Relaxed structures: NbAs

Hydrostatic pressure was applied to NbAs. The atoms and the lattice relaxed at each pressure.

NbAs (I41md), at 2.5 GPa, relaxed in PBEsol (VASP):
{"group": "I4_1md", "cell": {"a": 3.427, "c": 11.525}, "sites": [["As", "4a", 0, 0, 0.8321], ["Nb", "4a", 0, 0, 0.2509]]}

NbAs (I41md), at 2.5 GPa, relaxed in PBE (GPAW):
{"group": "I4_1md", "cell": {"a": 3.457, "c": 11.659}, "sites": [["As", "4a", 0, 0, 0.8323], ["Nb", "4a", 0, 0, 0.2507]]}

NbAs (I41md), at 5 GPa, relaxed in PBEsol (VASP):
{"group": "I4_1md", "cell": {"a": 3.415, "c": 11.458}, "sites": [["As", "4a", 0, 0, 0.832], ["Nb", "4a", 0, 0, 0.251]]}

NbAs (I41md), at 5 GPa, relaxed in PBE (GPAW):
{"group": "I4_1md", "cell": {"a": 3.444, "c": 11.586}, "sites": [["As", "4a", 0, 0, 0.8322], ["Nb", "4a", 0, 0, 0.2508]]}

NbAs (I41md), at 10 GPa, relaxed in PBEsol (VASP):
{"group": "I4_1md", "cell": {"a": 3.392, "c": 11.334}, "sites": [["As", "4a", 0, 0, 0.8318], ["Nb", "4a", 0, 0, 0.2512]]}

NbAs (I41md), at 10 GPa, relaxed in PBE (GPAW):
{"group": "I4_1md", "cell": {"a": 3.419, "c": 11.453}, "sites": [["As", "4a", 0, 0, 0.832], ["Nb", "4a", 0, 0, 0.251]]}
